Computed properties of K3SbO3 (I-43m)

This crystal was modelled from Na3SbO3 (I-43m) by replacing Na by K.

PBEsol: plane-wave DFT (VASP), gave the structure
HSE06@PBE: hybrid DFT (GPAW), at the PBEsol geometry
SevenNet-l3i5: machine-learned potential, relaxed for itself

Computing times, on virtual CPUs of a shared server
Method | k-points | One run
PBEsol (VASP) | 3×3×3 | not given
HSE06@PBE (GPAW) | 2×2×2 | 7.2 min on 8 CPUs
SevenNet-l3i5 | n/a | 1.1 s on 1 CPU
One run is the wall time to compute the 28-atom cell from scratch, at fixed geometry with those k-points, plus any analysis of its bands, orbitals and charges, which differs between methods.

Property | Method and value
Band gap (eV) | PBEsol gives 3.02, HSE06@PBE gives 4.10
Formation energy (eV/atom) | PBEsol gives −1.565, SevenNet-l3i5 gives −1.547
Volume per atom (Å³) | PBEsol gives 21.21, SevenNet-l3i5 gives 22.54
Bulk modulus (GPa) | SevenNet-l3i5 gives 23
Harmonic-mean electron mass (m_e) | PBEsol gives 1.941

In PBEsol the gap is nearly direct; the valence edge is mainly O p.

At 0 K, SevenNet-l3i5 finds no imaginary vibration at the zone centre.

data_K3SbO3
_symmetry_space_group_name_H-M 'I-43m'
_symmetry_Int_Tables_number 217
_cell_length_a 10.59
_cell_length_b 10.59
_cell_length_c 10.59
_cell_angle_alpha 90
_cell_angle_beta 90
_cell_angle_gamma 90
loop_
_atom_site_label
_atom_site_fract_x
_atom_site_fract_y
_atom_site_fract_z
O1 0.1631 0.3653 0.3653
K1 0.1197 0.1197 0.3862
Sb1 0.3484 0.3484 0.3484

K has 5 O at 2.65 to 2.94 Å; Sb has 3 O at 1.98 Å.